Relaxed structures: CaI2

In a sheet of CaI2, one I atom in 24 was replaced by Se or Br. All runs used one cell of 36 atoms, in which the atoms and the in-plane lattice relaxed.

A sheet of CaI2, relaxed in HSE06:
36
Lattice="0 15.7123 0 -13.6072 -7.8561 0 0 0 16.5861" pbc="T T F"
I -11.339 -6.547 6.542
I -9.072 -2.619 6.542
I -4.536 -2.619 6.542
I -11.339 1.309 6.542
I -6.804 1.309 6.542
I -2.268 1.309 6.542
I -9.072 5.237 6.542
I -4.536 5.237 6.542
I 0 5.237 6.542
I -6.804 9.166 6.542
I -2.268 9.166 6.542
I 0 13.094 6.542
Ca -11.339 -3.928 8.293
Ca -6.804 -3.928 8.293
Ca -9.072 0 8.293
Ca -4.536 0 8.293
Ca 0 0 8.293
Ca -11.339 3.928 8.293
Ca -6.804 3.928 8.293
Ca -2.268 3.928 8.293
Ca -9.072 7.856 8.293
Ca -4.536 7.856 8.293
Ca 0 7.856 8.293
Ca -2.268 11.784 8.293
I -9.072 -5.237 10.044
I -11.339 -1.309 10.044
I -6.804 -1.309 10.044
I -2.268 -1.309 10.044
I -9.072 2.619 10.044
I -4.536 2.619 10.044
I 0 2.619 10.044
I -11.339 6.547 10.044
I -6.804 6.547 10.044
I -2.268 6.547 10.044
I -4.536 10.475 10.044
I 0 10.475 10.044

Se substituting for I in a sheet of CaI2, 1 in 24, spin-polarized, relaxed in HSE06:
36
Lattice="0 15.736 0 -13.6278 -7.868 0 0 0 16.5861" pbc="T T F"
I -9.085 -2.617 6.524
I -4.553 -2.629 6.524
I -11.356 1.323 6.524
I -6.814 1.311 6.517
I -2.277 1.308 6.524
I -9.08 5.242 6.524
I -4.532 5.239 6.524
I 0 5.251 6.524
I -6.808 9.177 6.524
I -2.271 9.179 6.517
I -0.005 13.11 6.524
Se -11.356 -6.557 7.116
Ca -11.356 -3.885 8.291
Ca -6.823 -3.939 8.279
Ca -9.085 0.011 8.27
Ca -4.552 -0.006 8.27
Ca -0.042 -0.024 8.291
Ca -11.356 3.945 8.279
Ca -6.805 3.929 8.27
Ca -2.262 3.929 8.279
Ca -9.043 7.844 8.291
Ca -4.533 7.862 8.27
Ca 0 7.879 8.27
Ca -2.281 11.797 8.27
I -9.081 -5.243 10.042
I -11.356 -1.268 10.038
I -6.823 -1.31 10.019
I -2.309 -1.333 10.038
I -9.08 2.63 10.019
I -4.539 2.614 10.019
I -0.004 2.625 10.042
I -6.777 6.535 10.038
I -11.356 6.552 10.042
I -2.262 6.558 10.019
I -4.546 10.482 10.019
I -0.005 10.498 10.019

Se substituting for I in a sheet of CaI2, 1 in 24, spin-polarized, relaxed in PBEsol:
36
Lattice="0 15.3879 0 -13.3263 -7.694 0 0 0 16.5861" pbc="T T F"
I -8.875 -2.55 6.511
I -4.446 -2.567 6.516
I -11.105 1.287 6.516
I -6.663 1.282 6.515
I -2.238 1.283 6.511
I -8.876 5.115 6.511
I -4.438 5.127 6.516
I -0.009 5.144 6.511
I -6.646 8.977 6.511
I -2.221 8.976 6.515
I -0.008 12.809 6.511
Se -11.105 -6.412 7.151
Ca -11.105 -3.792 8.276
Ca -6.668 -3.85 8.272
Ca -8.884 0.01 8.276
Ca -4.451 -0.005 8.276
Ca -0.048 -0.028 8.276
Ca -6.654 3.842 8.276
Ca -2.216 3.844 8.272
Ca -11.105 3.852 8.272
Ca -8.837 7.666 8.276
Ca -4.433 7.689 8.276
Ca 0 7.704 8.276
Ca -2.23 11.536 8.276
I -8.882 -5.128 10.037
I -6.672 -1.286 10.032
I -8.883 2.574 10.032
I -4.434 2.558 10.032
I -0.002 2.566 10.037
I -11.105 6.409 10.037
I -2.212 6.408 10.032
I -4.45 10.252 10.032
I -0.002 10.268 10.032
I -2.257 -1.303 10.05
I -11.105 -1.241 10.05
I -6.627 6.391 10.05

Se substituting for I in a sheet of CaI2, 1 in 24, spin-polarized, relaxed in r2SCAN:
36
Lattice="0 15.6664 0 -13.5675 -7.8332 0 0 0 16.5861" pbc="T T F"
I -9.045 -2.608 6.513
I -4.531 -2.616 6.511
I -11.306 1.315 6.511
I -6.784 1.306 6.506
I -2.264 1.304 6.513
I -9.042 5.221 6.513
I -4.514 5.217 6.511
I 0 5.225 6.513
I -6.781 9.137 6.513
I -2.261 9.139 6.506
I -0.003 13.054 6.513
Se -11.306 -6.528 7.112
Ca -11.306 -3.873 8.291
Ca -6.791 -3.921 8.277
Ca -9.045 0.009 8.269
Ca -4.53 -0.005 8.269
Ca -0.038 -0.022 8.291
Ca -11.306 3.925 8.277
Ca -6.776 3.913 8.269
Ca -2.254 3.912 8.277
Ca -9.007 7.811 8.291
Ca -4.515 7.829 8.269
Ca 0 7.842 8.269
Ca -2.269 11.746 8.269
I -11.306 -1.265 10.05
I -6.792 -1.305 10.03
I -2.297 -1.326 10.05
I -9.04 2.617 10.03
I -4.519 2.604 10.03
I -6.748 6.507 10.05
I -2.253 6.529 10.03
I -4.526 10.437 10.03
I -0.005 10.451 10.03
I -9.039 -5.219 10.057
I -0.006 2.614 10.057
I -11.306 6.521 10.057

Br substituting for I in a sheet of CaI2, 1 in 24, relaxed in HSE06:
36
Lattice="0 15.6719 0 -13.5722 -7.8359 0 0 0 16.5861" pbc="T T F"
I -13.554 -2.648 6.533
I -9.067 -2.648 6.533
I -4.524 -2.612 6.517
I -11.31 1.305 6.517
I -6.786 1.306 6.515
I -2.222 1.308 6.533
I -4.525 5.224 6.517
I -13.551 5.258 6.533
I -9.07 5.258 6.533
I -6.826 9.144 6.533
I -2.262 9.142 6.515
Br -11.31 -6.53 6.891
Ca -13.528 -7.811 8.311
Ca -11.31 -3.969 8.311
Ca -6.783 -3.916 8.286
Ca -13.57 -0.013 8.268
Ca -9.05 -0.013 8.268
Ca -4.511 0.005 8.268
Ca -11.31 3.914 8.286
Ca -6.797 3.927 8.268
Ca -2.265 3.92 8.286
Ca -4.537 7.841 8.268
Ca -9.092 7.861 8.311
Ca -2.252 11.762 8.268
I -11.31 -1.318 10.028
I -6.778 -1.298 10.025
I -2.252 -1.3 10.028
I -9.045 2.601 10.025
I -4.535 2.615 10.025
I -6.796 6.536 10.028
I -2.27 6.538 10.025
I -0.003 10.437 10.025
I -4.513 10.451 10.025
I -9.023 -5.21 10.082
I -0.025 2.626 10.082
I -11.31 6.501 10.082

Br substituting for I in a sheet of CaI2, 1 in 24, relaxed in PBEsol:
36
Lattice="0 15.325 0 -13.2719 -7.6625 0 0 0 16.5861" pbc="T T F"
I -13.257 -2.585 6.523
I -8.863 -2.585 6.523
I -4.423 -2.553 6.512
I -11.06 1.276 6.512
I -6.636 1.277 6.512
I -2.178 1.279 6.523
I -13.253 5.137 6.523
I -8.867 5.137 6.523
I -4.425 5.109 6.512
I -6.67 8.942 6.523
I -2.212 8.94 6.512
Br -11.06 -6.385 6.863
Ca -13.23 -7.638 8.302
Ca -11.06 -3.88 8.302
Ca -6.632 -3.829 8.287
Ca -13.27 -0.013 8.272
Ca -8.85 -0.013 8.272
Ca -4.412 0.005 8.272
Ca -11.06 3.827 8.287
Ca -6.646 3.839 8.272
Ca -2.216 3.833 8.287
Ca -8.89 7.687 8.302
Ca -4.436 7.667 8.272
Ca -2.202 11.502 8.272
I -11.06 -1.293 10.037
I -6.628 -1.27 10.038
I -2.198 -1.269 10.037
I -8.846 2.543 10.038
I -4.435 2.558 10.038
I -6.65 6.394 10.037
I -2.22 6.393 10.038
I -4.413 10.22 10.038
I -0.002 10.206 10.038
I -8.827 -5.096 10.083
I -0.021 2.566 10.083
I -11.06 6.361 10.083

Br substituting for I in a sheet of CaI2, 1 in 24, relaxed in r2SCAN:
36
Lattice="0 15.6094 0 -13.5182 -7.8047 0 0 0 16.5861" pbc="T T F"
I -13.499 -2.638 6.522
I -9.032 -2.638 6.522
I -4.506 -2.602 6.506
I -11.265 1.301 6.506
I -6.759 1.301 6.504
I -2.211 1.302 6.522
I -13.496 5.238 6.522
I -9.034 5.238 6.522
I -4.506 5.203 6.506
I -6.801 9.107 6.522
I -2.253 9.106 6.504
Br -11.265 -6.504 6.883
Ca -13.474 -7.779 8.312
Ca -11.265 -3.953 8.312
Ca -6.757 -3.901 8.286
Ca -13.516 -0.013 8.267
Ca -9.014 -0.013 8.267
Ca -4.493 0.005 8.267
Ca -11.265 3.9 8.286
Ca -6.77 3.911 8.267
Ca -2.256 3.904 8.286
Ca -9.056 7.83 8.312
Ca -4.519 7.809 8.267
Ca -2.243 11.716 8.267
I -11.265 -1.312 10.039
I -6.751 -1.292 10.036
I -2.244 -1.295 10.039
I -9.009 2.59 10.036
I -4.517 2.604 10.036
I -6.768 6.509 10.039
I -2.261 6.512 10.036
I -4.495 10.409 10.036
I -0.003 10.395 10.036
I -8.988 -5.189 10.094
I -0.024 2.615 10.094
I -11.265 6.476 10.094
